Relaxed structures: La3Pd

Films of La3Pd with (110) faces were cut to different thicknesses. Each has the bulk's composition, and bare surfaces. The in-plane lattice was held at the bulk's, and all atoms relaxed.

La3Pd (Cmcm), relaxed in PBEsol:
{"group": "Cmcm", "cell": {"a": 3.842, "b": 12.086, "c": 10.089}, "sites": [["La", "4c", 0, 0.0776, 0.75], ["La", "8f", 0, 0.3632, 0.5539], ["Pd", "4c", 0, 0.225, 0.25]]}

La3Pd (Cmcm), relaxed in r2SCAN+SOC:
{"group": "Cmcm", "cell": {"a": 3.96, "b": 12.422, "c": 10.239}, "sites": [["La", "4c", 0, 0.0783, 0.75], ["La", "8f", 0, 0.3628, 0.559], ["Pd", "4c", 0, 0.2242, 0.25]]}

The (110) surface of La3Pd (Cmcm), 3.7 Å film, relaxed in r2SCAN:
8
Lattice="10.2409 0 0 0 6.5159 0 0 0 15.6595" pbc="T T F"
La 0 4.454 6.231
La 5.12 4.454 6.231
La 2.56 1.196 7.83
La 7.681 1.196 7.83
Pd 2.56 4.454 7.83
Pd 7.681 4.454 7.83
La 0 4.454 9.429
La 5.12 4.454 9.429

The (110) surface of La3Pd (Cmcm), 3.7 Å film, relaxed in PBEsol:
8
Lattice="10.0891 0 0 0 6.3408 0 0 0 15.6595" pbc="T T F"
La 0 4.334 6.235
La 5.045 4.334 6.235
La 2.522 1.164 7.83
La 7.567 1.164 7.83
Pd 2.522 4.334 7.83
Pd 7.567 4.334 7.83
La 0 4.334 9.424
La 5.044 4.334 9.424

The (110) surface of La3Pd (Cmcm), 3.7 Å film, relaxed in r2SCAN+SOC:
8
Lattice="10.2399 0 0 0 6.5184 0 0 0 15.6595" pbc="T T F"
La 0 4.456 6.229
La 5.12 4.456 6.229
La 2.56 1.197 7.83
La 7.68 1.197 7.83
Pd 2.56 4.456 7.83
Pd 7.68 4.456 7.83
La 0 4.456 9.43
La 5.12 4.456 9.43

The (110) surface of La3Pd (Cmcm), 7.3 Å film, relaxed in r2SCAN:
16
Lattice="10.2409 0 0 0 6.5159 0 0 0 19.321" pbc="T T F"
La 5.355 5.267 6.463
La 10.007 5.267 6.463
Pd 2.56 4.225 7.227
La 7.681 2.079 7.486
Pd 7.681 5.009 8.145
La 2.56 0.427 8.265
La 0.638 3.468 9.399
La 4.482 3.468 9.399
La 5.759 0.12 9.921
La 9.603 0.12 9.921
La 7.681 3.161 11.056
Pd 2.56 5.095 11.176
La 2.56 1.509 11.835
Pd 7.681 5.879 12.094
La 0.234 4.837 12.858
La 4.886 4.837 12.858

The (110) surface of La3Pd (Cmcm), 7.3 Å film, relaxed in PBEsol:
16
Lattice="10.0891 0 0 0 6.3408 0 0 0 19.321" pbc="T T F"
La 5.287 5.206 6.558
La 9.846 5.206 6.558
Pd 2.522 4.04 7.214
La 7.567 2.004 7.512
Pd 7.567 4.894 8.244
La 2.522 0.366 8.344
La 0.589 3.342 9.32
La 4.455 3.342 9.32
La 5.634 0.15 10.001
La 9.5 0.15 10.001
La 7.567 3.126 10.977
Pd 2.522 4.938 11.077
La 2.522 1.487 11.809
Pd 7.567 5.792 12.107
La 0.243 4.627 12.763
La 4.802 4.627 12.763

The (110) surface of La3Pd (Cmcm), 7.3 Å film, relaxed in r2SCAN+SOC:
16
Lattice="10.2399 0 0 0 6.5184 0 0 0 19.321" pbc="T T F"
La 5.358 5.268 6.461
La 10.002 5.268 6.461
Pd 2.56 4.233 7.225
La 7.68 2.076 7.487
Pd 7.68 5.007 8.149
La 2.56 0.429 8.262
La 0.639 3.471 9.398
La 4.481 3.471 9.398
La 5.759 0.118 9.923
La 9.601 0.118 9.923
La 7.68 3.161 11.059
Pd 2.56 5.101 11.172
La 2.56 1.513 11.834
Pd 7.68 5.875 12.096
La 0.238 4.84 12.86
La 4.882 4.84 12.86

The (110) surface of La3Pd (Cmcm), 11.0 Å film, relaxed in r2SCAN:
24
Lattice="10.2409 0 0 0 6.5159 0 0 0 22.9824" pbc="T T F"
La 5.236 5.053 6.545
La 10.125 5.053 6.545
La 2.56 1.269 7.512
La 7.681 2.035 7.5
Pd 2.56 4.957 7.89
Pd 7.681 4.966 8.195
La 0.605 3.336 9.557
La 4.516 3.336 9.557
La 5.641 6.494 9.891
La 9.72 6.494 9.891
Pd 2.56 5.188 10.74
La 7.681 3.391 11.084
La 2.56 1.393 11.898
Pd 7.681 6.112 12.242
La 0.521 4.807 13.091
La 4.6 4.807 13.091
La 5.725 1.448 13.425
La 9.636 1.448 13.425
Pd 2.56 6.334 14.788
Pd 7.681 6.343 15.092
La 2.56 2.75 15.482
La 7.681 3.515 15.47
La 0.116 6.247 16.437
La 5.005 6.247 16.437

The (110) surface of La3Pd (Cmcm), 11.0 Å film, relaxed in PBEsol:
24
Lattice="10.0891 0 0 0 6.3408 0 0 0 22.9824" pbc="T T F"
La 5.238 4.966 6.64
La 9.896 4.966 6.64
La 7.567 1.9 7.64
Pd 2.522 4.378 7.645
La 2.522 0.912 7.952
Pd 7.567 4.811 8.313
La 0.519 3.224 9.509
La 4.526 3.224 9.509
La 5.633 0 10.097
La 9.501 0 10.097
Pd 2.522 5.131 10.467
La 7.567 3.249 11.144
La 2.522 1.406 11.839
Pd 7.567 5.866 12.515
La 0.588 4.656 12.886
La 4.456 4.656 12.886
La 5.563 1.431 13.473
La 9.57 1.431 13.473
Pd 2.522 6.185 14.669
La 7.567 3.743 15.031
Pd 7.567 0.278 15.338
La 2.522 2.756 15.343
La 0.194 6.03 16.342
La 4.851 6.03 16.342

The (110) surface of La3Pd (Cmcm), 11.0 Å film, relaxed in r2SCAN+SOC:
24
Lattice="10.2399 0 0 0 6.5184 0 0 0 22.9824" pbc="T T F"
La 5.235 5.058 6.544
La 10.125 5.058 6.544
La 2.56 1.267 7.513
La 7.68 2.036 7.501
Pd 2.56 4.956 7.89
Pd 7.68 4.969 8.195
La 0.603 3.339 9.556
La 4.517 3.339 9.556
La 5.644 6.496 9.893
La 9.716 6.496 9.893
Pd 2.56 5.19 10.738
La 7.68 3.392 11.087
La 2.56 1.394 11.895
Pd 7.68 6.115 12.244
La 0.524 4.808 13.09
La 4.596 4.808 13.09
La 5.723 1.448 13.426
La 9.637 1.448 13.426
Pd 2.56 6.336 14.788
Pd 7.68 6.348 15.092
La 2.56 2.75 15.482
La 7.68 3.519 15.469
La 0.115 6.247 16.439
La 5.005 6.247 16.439
